Relaxed structures: SiGe

In SiGe, every Ge atom was replaced by C or Sn. Each began in the structure of SiGe, and the atoms and the lattice relaxed within its symmetry.

SiGe (R-3m), relaxed in r2SCAN (our DFT code):
{"group": "R-3m", "cell": {"a": 3.925, "c": 19.236}, "sites": [["Ge", "6c", 0, 0, 0.189], ["Si", "6c", 0, 0, 0.3139]]}

SiGe (R-3m), relaxed in optPBE-vdW (VASP):
{"group": "R-3m", "cell": {"a": 3.97, "c": 19.476}, "sites": [["Ge", "6c", 0, 0, 0.1892], ["Si", "6c", 0, 0, 0.3141]]}

SiGe (R-3m), relaxed in SCAN (VASP):
{"group": "R-3m", "cell": {"a": 3.921, "c": 19.235}, "sites": [["Ge", "6c", 0, 0, 0.1892], ["Si", "6c", 0, 0, 0.314]]}

SiSn (R-3m), relaxed in r2SCAN (our DFT code):
{"group": "R-3m", "cell": {"a": 4.209, "c": 21.199}, "sites": [["Si", "6c", 0, 0, 0.3179], ["Sn", "6c", 0, 0, 0.1956]]}

SiSn (R-3m), relaxed in optPBE-vdW (VASP):
{"group": "R-3m", "cell": {"a": 4.258, "c": 21.53}, "sites": [["Si", "6c", 0, 0, 0.3182], ["Sn", "6c", 0, 0, 0.1961]]}

SiSn (R-3m), relaxed in LDA (GPAW):
{"group": "R-3m", "cell": {"a": 4.142, "c": 20.989}, "sites": [["Si", "6c", 0, 0, 0.3184], ["Sn", "6c", 0, 0, 0.1963]]}

SiSn (R-3m), relaxed in SCAN (VASP):
{"group": "R-3m", "cell": {"a": 4.181, "c": 21.264}, "sites": [["Si", "6c", 0, 0, 0.3182], ["Sn", "6c", 0, 0, 0.1959]]}
